Relaxed structures: Ga6Al2As7Sb

One point defect at a time was put into Ga6Al2As7Sb: Al vacancy; Ga vacancy (site 3 of 3); As vacancy (site 2 of 4). The perfect cell has 32 atoms. Its lattice was held, and the atoms relaxed.

A neutral Al vacancy in Ga6Al2As7Sb (Pmm2), 32-atom cell, spin-polarized, relaxed in r2SCAN:
31
Lattice="-8.1083 0 -5.7161 8.1083 0 -5.7161 0 -8.1124 -5.7161" pbc="T T T"
Ga -0.002 -6.166 -14.211
As -2.064 -6.12 -12.866
As 2.071 -6.12 -12.861
Ga 2.134 -4.029 -11.551
Ga -2.156 -4.052 -11.491
As -4.054 -8.111 -10.017
As 4.054 -4.072 -10.014
As -4.054 -3.978 -9.965
Sb -0.006 -4.03 -10.016
As -0.009 -0.002 -10.002
Al 4.054 -6.157 -8.628
Al -4.054 -6.066 -8.639
Al 4.054 -2.013 -8.613
Ga 0.002 -6.166 -8.494
Ga -0.025 -1.927 -8.466
As -5.99 -1.981 -7.195
As -2.118 -1.981 -7.195
As -2.071 -6.12 -7.145
As 2.064 -6.12 -7.15
As 2.064 -1.992 -7.139
As 6.044 -1.992 -7.139
Ga 2.156 -4.052 -5.775
Ga -2.134 -4.029 -5.835
Ga -6.067 -0.02 -5.712
Ga -2.041 -0.02 -5.712
Ga 2.097 -0.015 -5.641
Ga 6.011 -0.015 -5.641
Sb 0.006 -4.03 -4.3
As 0.009 -0.002 -4.285
As 4.054 -0.142 -4.176
Ga 0.025 -1.927 -2.749

A neutral Al vacancy in Ga6Al2As7Sb (Pmm2), 32-atom cell, spin-polarized, relaxed in PBEsol (doubtful):
31
Lattice="-8.1 0 -5.7029 8.1 0 -5.7029 0 -8.1017 -5.7029" pbc="T T T"
Ga 0.001 -6.163 -14.176
As -2.065 -6.113 -12.83
As 2.08 -6.113 -12.827
Ga 2.133 -3.985 -11.558
Ga -2.206 -4.067 -11.434
As -4.05 -8.096 -9.998
As 4.05 -4.069 -10
Sb -0.007 -4.021 -10.002
As -0.004 -0.013 -9.983
As -4.05 -3.832 -9.838
Al -4.05 -6.021 -8.661
Al 4.05 -6.167 -8.625
Al 4.05 -2.012 -8.585
Ga -0.001 -6.163 -8.473
Ga -0.051 -1.927 -8.422
As -5.871 -1.963 -7.274
As -2.229 -1.963 -7.274
As -2.08 -6.113 -7.124
As 2.065 -6.113 -7.127
As 2.05 -2.001 -7.106
As 6.049 -2.001 -7.106
Ga -2.133 -3.985 -5.855
Ga 2.206 -4.067 -5.731
Ga -6.062 -0.058 -5.721
Ga -2.038 -0.058 -5.721
Ga 2.117 -0.017 -5.605
Ga 5.983 -0.017 -5.605
Sb 0.007 -4.021 -4.299
As 0.004 -0.013 -4.281
As 4.05 -0.234 -4.089
Ga 0.051 -1.927 -2.719

A neutral Ga vacancy (site 3 of 3) in Ga6Al2As7Sb (Pmm2), 32-atom cell, relaxed in r2SCAN:
31
Lattice="-8.1083 0 -5.7161 8.1083 0 -5.7161 0 -8.1124 -5.7161" pbc="T T T"
Ga 0.024 -6.204 -14.175
As -2.054 -6.131 -12.862
As 1.98 -6.013 -12.745
Ga -1.944 -4.056 -11.524
Ga 2.016 -8.069 -11.429
Ga 6.051 -8.091 -11.408
Sb 0.558 -4.056 -10.326
As -0.01 -8.098 -10.003
As 4.02 -8.108 -9.984
As -3.973 -4.056 -9.997
As 3.821 -4.056 -9.978
As -0.01 -0.014 -10.003
Al -4.125 -6.083 -8.552
Ga 0.068 -6.093 -8.578
Al 4.028 -6.08 -8.582
Al -4.125 -2.03 -8.552
Ga 0.068 -2.02 -8.578
Al 4.028 -2.032 -8.582
As -2.049 -6.077 -7.193
As -2.049 -2.036 -7.193
As 2.047 -6.117 -7.12
As 2.047 -1.995 -7.12
As 6.055 -1.982 -7.146
As -6.129 -2.1 -7.029
Ga -2.27 -4.056 -5.782
Ga 2.109 -4.056 -5.758
Ga -6.092 -0.044 -5.713
Ga -2.057 -0.021 -5.691
Sb -0.075 -4.056 -4.255
As -4.088 -0.004 -4.268
Ga 0.024 -1.909 -2.743

A neutral Ga vacancy (site 3 of 3) in Ga6Al2As7Sb (Pmm2), 32-atom cell, relaxed in PBEsol:
31
Lattice="-8.1 0 -5.7029 8.1 0 -5.7029 0 -8.1017 -5.7029" pbc="T T T"
Ga 0.033 -6.198 -14.13
As -2.052 -6.121 -12.832
As 1.97 -5.954 -12.67
Ga -1.928 -4.051 -11.488
Ga 2.012 -8.052 -11.409
Ga 6.043 -8.079 -11.379
Sb 0.605 -4.051 -10.356
As -4.091 -8.101 -9.957
As -0.008 -8.091 -9.98
As -3.965 -4.051 -9.973
As 3.778 -4.051 -9.995
As -0.008 -0.011 -9.98
Ga 0.071 -6.067 -8.578
Al 4.024 -6.059 -8.573
Ga 0.071 -2.034 -8.578
Al 4.024 -2.043 -8.573
Al -4.13 -6.068 -8.517
Al -4.13 -2.034 -8.517
As -2.038 -6.067 -7.179
As -2.038 -2.035 -7.179
As 2.042 -6.109 -7.107
As 2.042 -1.993 -7.107
As 6.048 -1.981 -7.129
As -6.13 -2.148 -6.967
Ga -2.274 -4.051 -5.766
Ga 2.106 -4.051 -5.739
Ga -6.088 -0.05 -5.706
Ga -2.057 -0.023 -5.676
As 4.009 -0.001 -4.254
Sb -0.08 -4.051 -4.238
Ga 0.033 -1.904 -2.724

A neutral As vacancy (site 2 of 4) in Ga6Al2As7Sb (Pmm2), 32-atom cell, spin-polarized, relaxed in r2SCAN:
{"group": "Fmm2", "cell": {"a": 16.217, "b": 16.225, "c": 11.432}, "sites": [["Al", "8c", 0, 0.1158, 0.9838], ["Al", "8c", 0, 0.1246, 0.5003], ["As", "4a", 0, 0, 0.3757], ["As", "8c", 0, 0.2485, 0.8724], ["As", "8d", 0.2479, 0, 0.3757], ["As", "16e", 0.1212, 0.1202, 0.6305], ["As", "16e", 0.1215, 0.1206, 0.1186], ["Ga", "8d", 0.1142, 0, 0.7755], ["Ga", "8d", 0.1228, 0, 0.2501], ["Ga", "16e", 0.1191, 0.2494, 0.2396], ["Ga", "16e", 0.2476, 0.1183, 0.5076], ["Sb", "8b", 0.25, 0.25, 0.3743]]}

A neutral As vacancy (site 2 of 4) in Ga6Al2As7Sb (Pmm2), 32-atom cell, spin-polarized, relaxed in PBEsol:
{"group": "Fmm2", "cell": {"a": 16.2, "b": 16.203, "c": 11.406}, "sites": [["Al", "8c", 0, 0.1114, 0.9789], ["Al", "8c", 0, 0.125, 0.5008], ["As", "4a", 0, 0, 0.3759], ["As", "8c", 0, 0.2476, 0.8729], ["As", "8d", 0.2482, 0, 0.3756], ["As", "16e", 0.1208, 0.1204, 0.1176], ["As", "16e", 0.1212, 0.1196, 0.6319], ["Ga", "8d", 0.1124, 0, 0.7784], ["Ga", "8d", 0.1227, 0, 0.2496], ["Ga", "16e", 0.1186, 0.249, 0.2393], ["Ga", "16e", 0.2477, 0.1181, 0.5082], ["Sb", "8b", 0.25, 0.25, 0.3743]]}
